Relaxed structures: Sr2CuO2Br2

One point defect at a time was put into Sr2CuO2Br2: Cu vacancy; Br vacancy. The perfect cell has 35 atoms. Its lattice was held, and the atoms relaxed.

Sr2CuO2Br2 (I4/mmm), relaxed in PBE+D3(BJ) (VASP):
{"group": "I4/mmm", "cell": {"a": 3.992, "c": 17.099}, "sites": [["Br", "4e", 0, 0, 0.1797], ["Cu", "2a", 0, 0, 0], ["O", "4c", 0, 0.5, 0], ["Sr", "4e", 0, 0, 0.4015]]}

A neutral Cu vacancy in Sr2CuO2Br2 (I4/mmm), 35-atom cell, relaxed in PBE+D3(BJ) (VASP):
{"group": "I4/m", "cell": {"a": 8.926, "c": 17.099}, "sites": [["Br", "4e", 0, 0, 0.1806], ["Br", "16i", 0.0967, 0.3009, 0.3212], ["Cu", "8h", 0.0945, 0.2973, 0.5], ["O", "4c", 0, 0.5, 0], ["O", "8h", 0.0999, 0.802, 0.5], ["O", "8h", 0.1085, 0.7803, 0], ["Sr", "4e", 0, 0, 0.3986], ["Sr", "16i", 0.0977, 0.292, 0.097]]}

A neutral Br vacancy in Sr2CuO2Br2 (I4/mmm), 35-atom cell, relaxed in PBE+D3(BJ) (VASP):
{"group": "I4", "cell": {"a": 8.926, "c": 17.099}, "sites": [["Br", "2a", 0, 0, 0.9796], ["Br", "8c", 0.0983, 0.294, 0.4831], ["Br", "8c", 0.106, 0.3018, 0.1192], ["Cu", "2a", 0, 0, 0.7967], ["Cu", "8c", 0.1013, 0.2997, 0.2999], ["O", "4b", 0, 0.5, 0.3018], ["O", "8c", 0.0995, 0.7993, 0.2995], ["O", "8c", 0.0996, 0.8013, 0.7964], ["Sr", "2a", 0, 0, 0.2012], ["Sr", "2a", 0, 0, 0.3941], ["Sr", "8c", 0.0995, 0.3006, 0.8982], ["Sr", "8c", 0.1024, 0.3073, 0.7048]]}
